Relaxed structures: In6PSb5

One point defect at a time was put into In6PSb5: In vacancy (site 5 of 6); P-on-Sb antisite (site 2 of 5). The perfect cell has 36 atoms. Its lattice was held, and the atoms relaxed.

In6PSb5 (Cm), relaxed in r2SCAN (VASP):
{"group": "Cm", "cell": {"a": 15.118, "b": 4.561, "c": 12.888, "beta": 115.16}, "sites": [["In", "2a", 0.0019, 0, 0.0174], ["In", "2a", 0.1568, 0.5, 0.3159], ["In", "2a", 0.1636, 0.5, 0.8366], ["In", "2a", 0.3308, 0, 0.6674], ["In", "2a", 0.3482, 0, 0.1642], ["In", "2a", 0.498, 0.5, 0.4968], ["P", "2a", 0.0014, 0.5, 0.1237], ["Sb", "2a", 0.1646, 0, 0.4508], ["Sb", "2a", 0.1678, 0, 0.9668], ["Sb", "2a", 0.3331, 0.5, 0.285], ["Sb", "2a", 0.3349, 0.5, 0.8002], ["Sb", "2a", 0.4988, 0, 0.6251]]}

In6PSb5 (Cm), relaxed in PBEsol (VASP):
{"group": "Cm", "cell": {"a": 15.033, "b": 4.538, "c": 12.809, "beta": 115.14}, "sites": [["In", "2a", 0.0019, 0, 0.0172], ["In", "2a", 0.1565, 0.5, 0.3155], ["In", "2a", 0.1635, 0.5, 0.837], ["In", "2a", 0.3305, 0, 0.6672], ["In", "2a", 0.349, 0, 0.1647], ["In", "2a", 0.4979, 0.5, 0.4968], ["P", "2a", 0.0014, 0.5, 0.123], ["Sb", "2a", 0.1645, 0, 0.4506], ["Sb", "2a", 0.1683, 0, 0.9675], ["Sb", "2a", 0.3329, 0.5, 0.2849], ["Sb", "2a", 0.3347, 0.5, 0.8001], ["Sb", "2a", 0.4988, 0, 0.6253]]}

A neutral In vacancy (site 5 of 6) in In6PSb5 (Cm), 36-atom cell, relaxed in r2SCAN (VASP):
35
Lattice="7.559 6.8417 0.006 -7.559 6.8417 -0.006 -5.4881 0 11.6615" pbc="T T T"
Sb -2.727 4.572 0.413
Sb 4.85 6.842 0.422
Sb -2.727 9.111 0.413
In 4.056 4.561 1.923
In 4.056 9.122 1.923
In -3.268 6.842 2.046
Sb -6.104 6.842 2.385
Sb 1.29 4.873 2.471
Sb 1.29 8.81 2.471
In 0.725 2.391 3.845
In 0.725 11.293 3.845
Sb -1.526 6.842 4.318
Sb -2.063 2.28 4.372
Sb -2.063 11.404 4.372
In -2.683 4.687 5.78
In -2.683 8.996 5.78
In 4.642 6.842 5.86
Sb 1.822 6.842 6.178
Sb -5.472 4.547 6.374
Sb -5.472 9.136 6.374
In -6.081 2.202 7.942
In -6.142 6.842 7.936
In -6.081 11.481 7.942
Sb -1.385 4.548 8.32
Sb -9.002 6.842 8.294
Sb -1.385 9.135 8.32
In -2.286 6.842 9.736
In -2.299 2.278 9.75
In -2.299 11.406 9.75
P -4.827 2.28 10.236
P -4.841 6.842 10.202
P -4.827 11.403 10.236
In -5.39 4.566 11.531
In -12.949 6.842 11.489
In -5.39 9.118 11.531

A neutral In vacancy (site 5 of 6) in In6PSb5 (Cm), 36-atom cell, relaxed in PBEsol (VASP):
35
Lattice="7.5167 6.807 0.0078 -7.5167 6.807 -0.0078 -5.4546 0 11.5899" pbc="T T T"
Sb -2.725 4.54 0.415
Sb 4.816 6.807 0.428
Sb -2.725 9.074 0.415
In 4.002 4.546 1.922
In 4.002 9.068 1.922
In -3.229 6.807 2.042
Sb -6.056 6.807 2.378
Sb 1.244 4.919 2.506
Sb 1.244 8.695 2.506
In 0.729 2.392 3.815
In 0.729 11.222 3.815
Sb -1.393 6.807 4.248
Sb -2.051 2.268 4.342
Sb -2.051 11.346 4.342
In -2.64 4.691 5.721
In -2.64 8.923 5.721
In 4.593 6.807 5.826
Sb 1.77 6.807 6.091
Sb -5.422 4.526 6.325
Sb -5.422 9.088 6.325
In -6.037 2.188 7.887
In -6.103 6.807 7.887
In -6.037 11.426 7.887
Sb -8.954 6.807 8.235
Sb -1.37 4.529 8.259
Sb -1.37 9.085 8.259
In -2.291 2.269 9.685
In -2.27 6.807 9.68
In -2.291 11.345 9.685
P -4.818 6.807 10.148
P -4.805 2.274 10.182
P -4.805 11.34 10.182
In -12.87 6.807 11.426
In -5.361 4.549 11.481
In -5.361 9.065 11.481

A neutral P-on-Sb antisite (site 2 of 5) in In6PSb5 (Cm), 36-atom cell, relaxed in r2SCAN (VASP):
36
Lattice="7.559 6.8417 0.006 -7.559 6.8417 -0.006 -5.4881 0 11.6615" pbc="T T T"
Sb -2.717 4.553 0.39
Sb 4.841 6.842 0.39
Sb -2.717 9.13 0.39
In -3.393 2.279 1.913
In -3.32 6.842 1.921
In -3.393 11.404 1.913
Sb -6.13 6.842 2.327
Sb 1.376 4.581 2.381
Sb 1.376 9.102 2.381
In -6.855 4.58 3.884
In -6.855 9.104 3.884
In 0.839 6.842 4.079
Sb -2.086 2.245 4.397
Sb -1.978 6.842 4.399
Sb -2.086 11.439 4.397
In -2.736 4.562 5.864
In 4.615 6.842 5.912
In -2.736 9.121 5.864
Sb -5.508 4.527 6.4
P 2.063 6.842 6.434
Sb -5.508 9.157 6.4
In 1.486 4.706 7.877
In 1.486 8.978 7.877
In -6.15 6.842 7.955
Sb -1.361 4.583 8.316
Sb -9.003 6.842 8.296
Sb -1.361 9.1 8.316
In -2.264 2.289 9.734
In -2.296 6.842 9.735
In -2.264 11.395 9.734
P -4.815 2.265 10.168
P -4.842 6.842 10.205
P -4.815 11.418 10.168
In -5.42 4.554 11.453
In 2.162 6.842 11.456
In -5.42 9.129 11.453

A neutral P-on-Sb antisite (site 2 of 5) in In6PSb5 (Cm), 36-atom cell, relaxed in PBEsol (VASP):
36
Lattice="7.5167 6.807 0.0078 -7.5167 6.807 -0.0078 -5.4546 0 11.5899" pbc="T T T"
Sb -2.702 4.53 0.384
Sb 4.814 6.807 0.384
Sb -2.702 9.084 0.384
In -3.372 2.267 1.899
In -3.296 6.807 1.91
In -3.372 11.347 1.899
Sb -6.093 6.807 2.31
Sb 1.367 4.559 2.366
Sb 1.367 9.055 2.366
In -6.814 4.557 3.857
In -6.814 9.057 3.857
In 0.839 6.807 4.056
Sb -2.073 2.233 4.37
Sb -1.963 6.807 4.374
Sb -2.073 11.381 4.37
In -2.718 4.539 5.83
In -2.718 9.075 5.83
In 4.588 6.807 5.878
Sb -5.477 4.504 6.361
P 2.05 6.807 6.398
Sb -5.477 9.11 6.361
In 1.48 4.682 7.831
In 1.48 8.932 7.831
In -6.113 6.807 7.907
Sb -8.948 6.807 8.243
Sb -1.348 4.559 8.269
Sb -1.348 9.055 8.269
In -2.252 2.276 9.674
In -2.286 6.807 9.673
In -2.252 11.338 9.674
P -4.788 2.255 10.109
P -4.816 6.807 10.147
P -4.788 11.359 10.109
In -5.387 4.531 11.382
In 2.153 6.807 11.386
In -5.387 9.083 11.382
